Magnetic moments of Fe3TlSn (Pnma)

The starting structure is that of Mn3Sn2 (Pnma), with Mn replaced by Fe, and the Sn on one of its sites replaced by Tl.

Method
VASP relaxed the atoms and the lattice in PBE, with PBE PAW potentials (Fe_pv, Sn_d, Tl_d), a 520 eV cutoff, Gaussian smearing of 0.1 eV and 4×5×3 k-points along the computed cell's own vectors. The spins are collinear and spin–orbit coupling is left out, so no moment has an orbital part. An atom's moment is the part within a sphere round it, so the atoms' moments needn't add up to the cell's. In a test, such moments on V to Ni lay typically 0.2 to 0.4 μB from measured ordered moments. In a test, a search of spin orders like the one below ended with antiparallel spins for three in four known antiferromagnets, and with parallel ones for seven in eight ferromagnets.

Computing times, on virtual CPUs of a shared Intel Xeon server
Method | k-points | Work | Runs | Total CPU time
PBE (VASP) | 4×5×3 | 1 cell of 20 atoms, relaxed | 7 | 16 h
A total includes any relaxation, mostly from another method's geometry, and further runs for band edges, spin states, other properties or references, whose cells and meshes can differ.

The PBE formation energy is against the pure elements, each relaxed by the same method, and has no fitted corrections. In a test on known compounds, such values lay typically 0.05 eV per atom from measured enthalpies, and over 0.18 in one case of ten.

Structure
The crystal is orthorhombic (Pnma). Its 20-atom cell in fractional coordinates:
a, b, c = 7.317, 5.382, 8.424 Å; α, β, γ = 90°, 90°, 90°
Fe 0.2772 0.5229 0.8778
Fe 0.5848 0.75 0.8752
Fe 0.9152 0.25 0.3752
Fe 0.4152 0.25 0.1248
Fe 0.7772 0.9771 0.6222
Fe 0.2228 0.4771 0.3778
Fe 0.7772 0.5229 0.6222
Fe 0.7228 0.0229 0.1222
Fe 0.0848 0.75 0.6248
Fe 0.2228 0.0229 0.3778
Fe 0.2772 0.9771 0.8778
Fe 0.7228 0.4771 0.1222
Sn 0.9416 0.75 0.913
Sn 0.4416 0.75 0.587
Sn 0.5584 0.25 0.413
Sn 0.0584 0.25 0.087
Tl 0.1038 0.25 0.658
Tl 0.6038 0.25 0.842
Tl 0.3962 0.75 0.158
Tl 0.8962 0.75 0.342

Spin moments in μB, in the same order of atoms:
PBE: 2.41 2.29 2.29 2.29 2.41 2.41 2.41 2.41 2.29 2.41 2.41 2.41 −0.09 −0.09 −0.09 −0.09 −0.10 −0.10 −0.10 −0.10

Results
Property | Method and value
Net spin moment of the 20-atom cell | PBE gives 27.34 μB
Formation energy | PBE gives 0.273 eV/atom
Volume | PBE gives 16.59 Å³ per atom

In PBE the state given has parallel spins, and no gap or one of under 0.1 eV. Its spins started with sizes of 3 μB on Fe. The crystal was first relaxed from a start with parallel spins, and two other patterns of signs were then tried at that geometry. The first state is the one given. The nearest other had antiparallel spins that don't cancel, with a net moment of 22.74 μB for this cell, and lay 48 meV per atom of Fe above it. An order that wasn't tried may lie lower. The relaxation kept the symmetry of the atoms and their starting spins. Any distortions of under 0.02 Å were then averaged out.

As the formation energy is positive, the crystal is unstable against its elements in this method.